Relaxed structures: MgGeO3

In MgGeO3, one Mg atom in 8 was replaced by Sn or Te. All runs used one cell of 40 atoms, in which the atoms and the lattice relaxed.

MgGeO3 (R-3), relaxed in BLYP+D3(BJ)-ATM (our DFT code):
{"group": "R-3", "cell": {"a": 4.986, "c": 13.758}, "sites": [["Ge", "6c", 0, 0, 0.3478], ["Mg", "6c", 0, 0, 0.1413], ["O", "18f", 0.0184, 0.6442, 0.9217]]}

MgGeO3 (R-3), relaxed in vdW-DF3-opt1 (Quantum ESPRESSO):
{"group": "R-3", "cell": {"a": 4.961, "c": 13.739}, "sites": [["Ge", "6c", 0, 0, 0.3471], ["Mg", "6c", 0, 0, 0.1414], ["O", "18f", 0.0185, 0.3761, 0.9221]]}

Sn substituting for Mg in MgGeO3 (R-3), 1 in 8, relaxed in HSE06 (our DFT code):
{"group": "R3", "cell": {"a": 9.988, "c": 13.999}, "sites": [["Ge", "3a", 0, 0, 0.3494], ["Ge", "3a", 0, 0, 0.6549], ["Ge", "9b", 0.0054, 0.5028, 0.3428], ["Ge", "9b", 0.1664, 0.3359, 0.9881], ["Mg", "3a", 0, 0, 0.8587], ["Mg", "9b", 0.1653, 0.3337, 0.4714], ["Mg", "9b", 0.1691, 0.8307, 0.1932], ["O", "9b", 0.0053, 0.6906, 0.0786], ["O", "9b", 0.0081, 0.2141, 0.0755], ["O", "9b", 0.0106, 0.1542, 0.7411], ["O", "9b", 0.0214, 0.3463, 0.5866], ["O", "9b", 0.0228, 0.8479, 0.5895], ["O", "9b", 0.1557, 0.6746, 0.5935], ["O", "9b", 0.1607, 0.1533, 0.2644], ["O", "9b", 0.1717, 0.0211, 0.4118], ["Sn", "3a", 0, 0, 0.128]]}

Sn substituting for Mg in MgGeO3 (R-3), 1 in 8, relaxed in PBEsol (Quantum ESPRESSO):
{"group": "R3", "cell": {"a": 10.034, "c": 13.983}, "sites": [["Ge", "3a", 0, 0, 0.3497], ["Ge", "3a", 0, 0, 0.6542], ["Ge", "9b", 0.0053, 0.5028, 0.3435], ["Ge", "9b", 0.1664, 0.3358, 0.9875], ["Mg", "3a", 0, 0, 0.8588], ["Mg", "9b", 0.1657, 0.3339, 0.4715], ["Mg", "9b", 0.1691, 0.3384, 0.1932], ["O", "9b", 0.0061, 0.6907, 0.0791], ["O", "9b", 0.0085, 0.2146, 0.0771], ["O", "9b", 0.0105, 0.1538, 0.7418], ["O", "9b", 0.0222, 0.3464, 0.5862], ["O", "9b", 0.0231, 0.8477, 0.5886], ["O", "9b", 0.1559, 0.6751, 0.5927], ["O", "9b", 0.16, 0.1528, 0.2629], ["O", "9b", 0.1721, 0.0212, 0.4122], ["Sn", "3a", 0, 0, 0.1281]]}

Sn substituting for Mg in MgGeO3 (R-3), 1 in 8, relaxed in r2SCAN (our DFT code):
{"group": "R3", "cell": {"a": 10.005, "c": 13.983}, "sites": [["Ge", "3a", 0, 0, 0.3496], ["Ge", "3a", 0, 0, 0.6546], ["Ge", "9b", 0.0055, 0.5029, 0.3433], ["Ge", "9b", 0.1663, 0.3359, 0.9877], ["Mg", "3a", 0, 0, 0.8583], ["Mg", "9b", 0.1655, 0.3337, 0.472], ["Mg", "9b", 0.169, 0.8308, 0.1927], ["O", "9b", 0.0056, 0.6904, 0.0789], ["O", "9b", 0.0082, 0.2144, 0.0762], ["O", "9b", 0.0103, 0.1541, 0.7415], ["O", "9b", 0.0214, 0.346, 0.5863], ["O", "9b", 0.0226, 0.8475, 0.5892], ["O", "9b", 0.1559, 0.6747, 0.5932], ["O", "9b", 0.1605, 0.1532, 0.2636], ["O", "9b", 0.1716, 0.0207, 0.412], ["Sn", "3a", 0, 0, 0.1276]]}

Sn substituting for Mg in MgGeO3 (R-3), 1 in 8, relaxed in BLYP+D3(BJ)-ATM (our DFT code):
{"group": "R3", "cell": {"a": 10.101, "c": 13.997}, "sites": [["Ge", "3a", 0, 0, 0.3524], ["Ge", "3a", 0, 0, 0.6533], ["Ge", "9b", 0.0059, 0.5034, 0.3447], ["Ge", "9b", 0.1658, 0.3355, 0.9856], ["Mg", "3a", 0, 0, 0.8583], ["Mg", "9b", 0.1661, 0.3342, 0.472], ["Mg", "9b", 0.1692, 0.8301, 0.1928], ["O", "9b", 0.0055, 0.6891, 0.0801], ["O", "9b", 0.0089, 0.1535, 0.7425], ["O", "9b", 0.0091, 0.2136, 0.0766], ["O", "9b", 0.0203, 0.3446, 0.585], ["O", "9b", 0.0221, 0.8466, 0.5882], ["O", "9b", 0.1572, 0.6753, 0.5918], ["O", "9b", 0.1604, 0.1549, 0.263], ["O", "9b", 0.1721, 0.0196, 0.4133], ["Sn", "3a", 0, 0, 0.1292]]}

Sn substituting for Mg in MgGeO3 (R-3), 1 in 8, relaxed in vdW-DF3-opt1 (Quantum ESPRESSO):
{"group": "R3", "cell": {"a": 10.045, "c": 13.959}, "sites": [["Ge", "3a", 0, 0, 0.3503], ["Ge", "3a", 0, 0, 0.6537], ["Ge", "9b", 0.0056, 0.5031, 0.3441], ["Ge", "9b", 0.1662, 0.3359, 0.9868], ["Mg", "3a", 0, 0, 0.8583], ["Mg", "9b", 0.1656, 0.3338, 0.472], ["Mg", "9b", 0.169, 0.8307, 0.193], ["O", "9b", 0.006, 0.6903, 0.0796], ["O", "9b", 0.0087, 0.2152, 0.0773], ["O", "9b", 0.0099, 0.1535, 0.742], ["O", "9b", 0.0218, 0.3457, 0.5858], ["O", "9b", 0.0228, 0.8473, 0.5884], ["O", "9b", 0.1565, 0.6752, 0.5926], ["O", "9b", 0.16, 0.1532, 0.2627], ["O", "9b", 0.172, 0.0207, 0.4124], ["Sn", "3a", 0, 0, 0.1275]]}

Te substituting for Mg in MgGeO3 (R-3), 1 in 8, relaxed in HSE06 (our DFT code):
{"group": "R3", "cell": {"a": 10.002, "c": 13.993}, "sites": [["Ge", "3a", 0, 0, 0.343], ["Ge", "3a", 0, 0, 0.6567], ["Ge", "9b", 0.0085, 0.5046, 0.3419], ["Ge", "9b", 0.1693, 0.8292, 0.9886], ["Mg", "3a", 0, 0, 0.8681], ["Mg", "9b", 0.0006, 0.4992, 0.8621], ["Mg", "9b", 0.0015, 0.5023, 0.1375], ["O", "9b", 0.0047, 0.6948, 0.0794], ["O", "9b", 0.0067, 0.2126, 0.0806], ["O", "9b", 0.0103, 0.155, 0.7419], ["O", "9b", 0.0207, 0.8479, 0.5903], ["O", "9b", 0.0234, 0.3484, 0.5898], ["O", "9b", 0.147, 0.6749, 0.59], ["O", "9b", 0.1609, 0.1562, 0.2666], ["O", "9b", 0.173, 0.0221, 0.4116], ["Te", "3a", 0, 0, 0.0911]]}

Te substituting for Mg in MgGeO3 (R-3), 1 in 8, relaxed in PBEsol (Quantum ESPRESSO):
{"group": "R3", "cell": {"a": 10.046, "c": 13.981}, "sites": [["Ge", "3a", 0, 0, 0.3432], ["Ge", "3a", 0, 0, 0.6561], ["Ge", "9b", 0.0083, 0.5049, 0.3426], ["Ge", "9b", 0.1693, 0.8296, 0.988], ["Mg", "3a", 0, 0, 0.8672], ["Mg", "9b", 0.0002, 0.4991, 0.8621], ["Mg", "9b", 0.0014, 0.5021, 0.1376], ["O", "9b", 0.0054, 0.6951, 0.0802], ["O", "9b", 0.0067, 0.2141, 0.0821], ["O", "9b", 0.0103, 0.1545, 0.7428], ["O", "9b", 0.0208, 0.8476, 0.5895], ["O", "9b", 0.0241, 0.348, 0.589], ["O", "9b", 0.1474, 0.6751, 0.5892], ["O", "9b", 0.1607, 0.1557, 0.2653], ["O", "9b", 0.1731, 0.022, 0.412], ["Te", "3a", 0, 0, 0.0924]]}

Te substituting for Mg in MgGeO3 (R-3), 1 in 8, relaxed in r2SCAN (our DFT code):
{"group": "R3", "cell": {"a": 10.02, "c": 13.987}, "sites": [["Ge", "3a", 0, 0, 0.3434], ["Ge", "3a", 0, 0, 0.6564], ["Ge", "9b", 0.0087, 0.5049, 0.3423], ["Ge", "9b", 0.1695, 0.8293, 0.9882], ["Mg", "3a", 0, 0, 0.8671], ["Mg", "9b", 0.0004, 0.4992, 0.8617], ["Mg", "9b", 0.0015, 0.5022, 0.1381], ["O", "9b", 0.0049, 0.6947, 0.0798], ["O", "9b", 0.0065, 0.2133, 0.0811], ["O", "9b", 0.0101, 0.1548, 0.7423], ["O", "9b", 0.0205, 0.8477, 0.59], ["O", "9b", 0.0233, 0.3479, 0.5894], ["O", "9b", 0.147, 0.6748, 0.5894], ["O", "9b", 0.1608, 0.1564, 0.2664], ["O", "9b", 0.1729, 0.0219, 0.412], ["Te", "3a", 0, 0, 0.0914]]}

Te substituting for Mg in MgGeO3 (R-3), 1 in 8, relaxed in BLYP+D3(BJ)-ATM (our DFT code):
{"group": "R3", "cell": {"a": 10.118, "c": 13.965}, "sites": [["Ge", "3a", 0, 0, 0.3444], ["Ge", "3a", 0, 0, 0.6549], ["Ge", "9b", 0.009, 0.5053, 0.3441], ["Ge", "9b", 0.1697, 0.8297, 0.9862], ["Mg", "3a", 0, 0, 0.8663], ["Mg", "9b", 0.0012, 0.5019, 0.1381], ["Mg", "9b", 0.1663, 0.3345, 0.195], ["O", "9b", 0.0051, 0.6926, 0.081], ["O", "9b", 0.0071, 0.2136, 0.0827], ["O", "9b", 0.0086, 0.1539, 0.7436], ["O", "9b", 0.0201, 0.8467, 0.5889], ["O", "9b", 0.0228, 0.3462, 0.5883], ["O", "9b", 0.1491, 0.6751, 0.5886], ["O", "9b", 0.1608, 0.1573, 0.2646], ["O", "9b", 0.1729, 0.0206, 0.4126], ["Te", "3a", 0, 0, 0.0934]]}

Te substituting for Mg in MgGeO3 (R-3), 1 in 8, relaxed in vdW-DF3-opt1 (Quantum ESPRESSO):
{"group": "R3", "cell": {"a": 10.058, "c": 13.955}, "sites": [["Ge", "3a", 0, 0, 0.3436], ["Ge", "3a", 0, 0, 0.6556], ["Ge", "9b", 0.0086, 0.505, 0.3432], ["Ge", "9b", 0.1695, 0.8296, 0.9873], ["Mg", "3a", 0, 0, 0.8667], ["Mg", "9b", 0.0016, 0.502, 0.138], ["Mg", "9b", 0.166, 0.3339, 0.1951], ["O", "9b", 0.0054, 0.6944, 0.0805], ["O", "9b", 0.0069, 0.2144, 0.0824], ["O", "9b", 0.0097, 0.1541, 0.743], ["O", "9b", 0.0208, 0.8474, 0.5893], ["O", "9b", 0.0238, 0.3474, 0.5887], ["O", "9b", 0.1479, 0.6752, 0.589], ["O", "9b", 0.1607, 0.1562, 0.2651], ["O", "9b", 0.173, 0.0217, 0.4122], ["Te", "3a", 0, 0, 0.0926]]}
